Relaxed structures: Ni6InSb

One point defect at a time was put into Ni6InSb: Ni vacancy (next to 8 Ni and 4 Sb); Sb-on-Ni antisite (next to 8 Ni and 4 Sb). The perfect cell has 32 atoms. Its lattice was held, and the atoms relaxed.

Ni6InSb (P4/mmm), relaxed in r2SCAN+rVV10:
{"group": "P4/mmm", "cell": {"a": 3.676, "c": 7.349}, "sites": [["In", "1c", 0.5, 0.5, 0], ["Ni", "1a", 0, 0, 0], ["Ni", "1b", 0, 0, 0.5], ["Ni", "4i", 0, 0.5, 0.2538], ["Sb", "1d", 0.5, 0.5, 0.5]]}

A neutral Ni vacancy (next to 8 Ni and 4 Sb) in Ni6InSb (P4/mmm), 32-atom cell, relaxed in r2SCAN:
{"group": "I4/mmm", "cell": {"a": 7.379, "c": 14.755}, "sites": [["In", "8f", 0.25, 0.25, 0.25], ["Ni", "2b", 0, 0, 0.5], ["Ni", "4c", 0, 0.5, 0], ["Ni", "4d", 0, 0.5, 0.25], ["Ni", "4e", 0, 0, 0.2488], ["Ni", "16n", 0, 0.2493, 0.3778], ["Ni", "16n", 0, 0.2513, 0.123], ["Sb", "8h", 0.245, 0.245, 0]]}

A neutral Ni vacancy (next to 8 Ni and 4 Sb) in Ni6InSb (P4/mmm), 32-atom cell, relaxed in PBEsol:
{"group": "I4/mmm", "cell": {"a": 7.354, "c": 14.706}, "sites": [["In", "8f", 0.25, 0.25, 0.25], ["Ni", "2b", 0, 0, 0.5], ["Ni", "4c", 0, 0.5, 0], ["Ni", "4d", 0, 0.5, 0.25], ["Ni", "4e", 0, 0, 0.249], ["Ni", "16n", 0, 0.2494, 0.3778], ["Ni", "16n", 0, 0.2508, 0.1233], ["Sb", "8h", 0.2445, 0.2445, 0]]}

A neutral Ni vacancy (next to 8 Ni and 4 Sb) in Ni6InSb (P4/mmm), 32-atom cell, relaxed in r2SCAN+rVV10:
{"group": "I4/mmm", "cell": {"a": 7.352, "c": 14.699}, "sites": [["In", "8f", 0.25, 0.25, 0.25], ["Ni", "2b", 0, 0, 0.5], ["Ni", "4c", 0, 0.5, 0], ["Ni", "4d", 0, 0.5, 0.25], ["Ni", "4e", 0, 0, 0.249], ["Ni", "16n", 0, 0.2494, 0.3778], ["Ni", "16n", 0, 0.251, 0.1232], ["Sb", "8h", 0.2447, 0.2447, 0]]}

A neutral Sb-on-Ni antisite (next to 8 Ni and 4 Sb) in Ni6InSb (P4/mmm), 32-atom cell, relaxed in r2SCAN:
{"group": "I4/mmm", "cell": {"a": 7.379, "c": 14.755}, "sites": [["In", "8f", 0.25, 0.25, 0.25], ["Ni", "2b", 0, 0, 0.5], ["Ni", "4c", 0, 0.5, 0], ["Ni", "4d", 0, 0.5, 0.25], ["Ni", "4e", 0, 0, 0.2474], ["Ni", "16n", 0, 0.2509, 0.3729], ["Ni", "16n", 0, 0.2541, 0.1205], ["Sb", "2a", 0, 0, 0], ["Sb", "8h", 0.2309, 0.2309, 0.5]]}

A neutral Sb-on-Ni antisite (next to 8 Ni and 4 Sb) in Ni6InSb (P4/mmm), 32-atom cell, relaxed in PBEsol:
{"group": "I4/mmm", "cell": {"a": 7.354, "c": 14.706}, "sites": [["In", "8f", 0.25, 0.25, 0.25], ["Ni", "2b", 0, 0, 0.5], ["Ni", "4c", 0, 0.5, 0], ["Ni", "4d", 0, 0.5, 0.25], ["Ni", "4e", 0, 0, 0.2472], ["Ni", "16n", 0, 0.2507, 0.3728], ["Ni", "16n", 0, 0.2544, 0.1207], ["Sb", "2a", 0, 0, 0], ["Sb", "8h", 0.2311, 0.2311, 0.5]]}

A neutral Sb-on-Ni antisite (next to 8 Ni and 4 Sb) in Ni6InSb (P4/mmm), 32-atom cell, relaxed in r2SCAN+rVV10:
{"group": "I4/mmm", "cell": {"a": 7.352, "c": 14.699}, "sites": [["In", "8f", 0.25, 0.25, 0.25], ["Ni", "2b", 0, 0, 0.5], ["Ni", "4c", 0, 0.5, 0], ["Ni", "4d", 0, 0.5, 0.25], ["Ni", "4e", 0, 0, 0.2473], ["Ni", "16n", 0, 0.2508, 0.3728], ["Ni", "16n", 0, 0.2542, 0.1206], ["Sb", "2a", 0, 0, 0], ["Sb", "8h", 0.2311, 0.2311, 0.5]]}
